Crystal record: Pt4Ag3 (R3)

This crystal was built from Pt4Cu3 (R3) by replacing Cu by Ag.

r2SCAN: meta-GGA DFT (VASP), gave the structure
HSE06: hybrid DFT (VASP), at the r2SCAN geometry
PBEsol: plane-wave DFT (VASP), relaxed for itself
PET-OMAD-S: machine-learned potential, relaxed for itself

Computing times, on virtual CPUs of a shared Intel Xeon server
Method | k-points | One run
r2SCAN (VASP) | 8×8×8 | 2.9 min on 8 CPUs
PBEsol (VASP) | 8×8×8 | 2.9 min on 1 CPU
r2SCAN-L (VASP) | 8×8×8 | 2.3 min on 4 CPUs
HSE12s (VASP) | 6×6×6 | 20 min on 16 CPUs
HSE06 (VASP) | 6×6×6 | 16 min on 16 CPUs
PET-OMAD-S | n/a | under 1 s on 1 CPU
One run is the wall time to compute the 7-atom cell from scratch, at fixed geometry with those k-points, plus any analysis of its bands, orbitals and charges, which differs between methods. HSE12s (VASP) takes its exact exchange from every second k-point along each axis. HSE06 (VASP) takes its exact exchange from every second k-point along each axis.

HSE06 tends to make a metal's bands too wide and its moments too large, so a GGA is often nearer to measurement. The density of states is a broadened average over interpolated bands, and can be 20% or more from the value at the Fermi level itself.

The crystal is trigonal (R3). Its primitive cell in extended XYZ format, in Å:
7
Lattice="2.1604 2.3154 -3.742 -4.3209 2.3154 0 2.1604 2.3154 3.742" pbc="T T T"
Ag 0.308 2.273 1.587
Ag 1.22 2.273 -1.06
Ag -1.528 2.273 -0.526
Pt 0 6.778 0
Pt 1.542 4.628 0.539
Pt -0.304 4.628 -1.605
Pt -1.238 4.628 1.066

Property | r2SCAN | HSE06 | PBEsol | PET-OMAD-S
Formation energy (eV/atom) | −0.003 | n/a | 0.024 | 0.046
Volume per atom (Å³) | 16.04 | n/a | 15.58 | 15.61
Bulk modulus (GPa) | n/a | n/a | n/a | 192
Density of states at E_F (states/eV per atom) | 0.68 | 0.40 | 0.73 | n/a

It has no band gap in r2SCAN, and the states at the Fermi level are mainly Pt d. It has none in HSE12s or HSE06 either.

At 0 K, PET-OMAD-S finds no imaginary vibration in a supercell of 56 atoms.